YBiO2Cl2 (P4mm)

YBiO2Cl2 was derived from LaOCl (P4/nmm) by replacing La by Y, then making a 1 + 1 superlattice of Y and Bi (100) planes.

VASP relaxed the cell in LDA, with PBE PAW potentials (O, Cl, Y_sv, Bi_d), a 520 eV cutoff, Gaussian smearing of 0.02 eV. That geometry also served for G0W0@PBE (VASP). A copy was also relaxed with the machine-learned potential SevenNet-0 and TPSS (VASP).

Computing times, on virtual CPUs of a shared server
Method | k-points | One run
LDA (VASP) | 6×6×4 | not given
TPSS (VASP) | 6×6×4 | not given
HSE06@PBE (GPAW) | 4×4×2 | 1.8 min on 2 CPUs
G0W0@PBE (VASP) | 3×3×2 | not given
SevenNet-0 | n/a | under 1 s on 1 CPU
One run is the wall time to compute the 6-atom cell from scratch, at fixed geometry with those k-points, plus any analysis of its bands, orbitals and charges, which differs between methods.

The G0W0@PBE k-mesh misses a band edge, which was reached by a step of 0.18 eV along the LDA bands. Spin-orbit coupling is left out of the properties listed below, though the crystal holds Bi.

Band gap (eV): LDA gives 2.83, G0W0@PBE gives 4.14, TPSS gives 2.94
Formation energy (eV/atom): LDA gives −2.525, SevenNet-0 gives −2.227
Volume per atom (Å³): LDA gives 16.68, SevenNet-0 gives 18.17, TPSS gives 17.78
Bulk modulus (GPa): SevenNet-0 gives 61
Harmonic-mean electron mass (m_e): LDA gives 0.279

In LDA the gap is direct; the valence edge is mainly Cl p and O p; the conduction edge is mainly Bi p.

At 0 K, SevenNet-0 finds no imaginary vibration in a supercell of 24 atoms.

The crystal is tetragonal (P4mm). Its primitive cell in JSON:
{"lattice_angstrom": [[-3.8336, 0.0, 0.0], [0.0, 0.0, -3.8336], [0.0, -6.8119, 0.0]], "species": ["O", "O", "Cl", "Cl", "Bi", "Y"], "fractional": [[0.0, 0.0, 0.0091], [0.5, 0.5, 0.0091], [0.0, 0.5, 0.6156], [0.5, 0.0, 0.3516], [0.5, 0.0, 0.8321], [0.0, 0.5, 0.1825]]}

Bi has 4 O at 2.26 Å.